Crystal record: Ti7Sn (I4/mmm)

Ti7Sn was built from V7Sn (I4/mmm) by replacing V by Ti.

Our DFT code relaxed the cell in PBEsol, with our DFT code's soft PAW datasets, plane waves to 420 eV, Gaussian smearing of 0.1 eV. That geometry also served for r2SCAN+SOC (VASP). A copy was also relaxed with the hybrid HISS (our DFT code).

Computing times, on virtual CPUs of a shared AMD EPYC server
Method | k-points | One run
PBEsol (our DFT code) | 9×9×9 | 70 s on 1 CPU
r2SCAN+SOC (VASP) | 9×9×9 | not given
r2SCAN (our DFT code) | 9×9×9 | 1.8 min on 1 CPU
HISS (our DFT code) | 7×7×7 | 77 s on 12 CPUs
One run is the wall time to compute the 8-atom cell from scratch, at fixed geometry with those k-points, plus any analysis of its bands, orbitals and charges, which differs between methods.

HISS tends to make a metal's bands too wide and its moments too large, so a GGA is often nearer to measurement. HISS is a doubly range-separated hybrid on PBE, with exact exchange only at middle range. The density of states is a broadened average over interpolated bands, and can be 20% or more from the value at the Fermi level itself. Bulk Ti7Sn was computed with parallel spins. At its relaxed geometry under PBEsol, the lower of two antiparallel starts ends within 15 meV per magnetic atom, so the true order is left open.

The crystal is tetragonal (I4/mmm). Its primitive cell in POSCAR format:
Ti7Sn
1.0
0 -4.6682 0
-4.6682 0 0
2.3341 -2.3341 -6.2821
Ti Sn
7 1
Direct
0 0 0
0.2322 0.7678 0.5357
0.7678 0.2322 0.4643
0.636 0.864 0.7279
0.364 0.136 0.2721
0.136 0.364 0.7279
0.864 0.636 0.2721
0.5 0.5 0

Property | Method and value
Formation energy (eV/atom) | PBEsol gives −0.115
Spin moment per atom (μB) | PBEsol gives 0.07, HISS gives 0.43, r2SCAN+SOC gives 0.08
Volume per atom (Å³) | PBEsol gives 17.11
Bulk modulus (GPa) | PBEsol gives 112
Density of states at E_F (states/eV per atom) | PBEsol gives 1.45, HISS gives 0.25, r2SCAN+SOC gives 0.94
Shear modulus (GPa) | PBEsol gives 25

It has no band gap in PBEsol, and the states at the Fermi level are mainly Ti d. It has none in HISS either. The hybrid HSE06 in our DFT code has no result, as its electronic state failed the program's own checks.

At 0 K, PBEsol finds no imaginary vibration at the zone centre, though the machine-learned potential MACE-MPA-0 finds it unstable, with imaginary vibration in a supercell of 64 atoms (down to 32i cm⁻¹).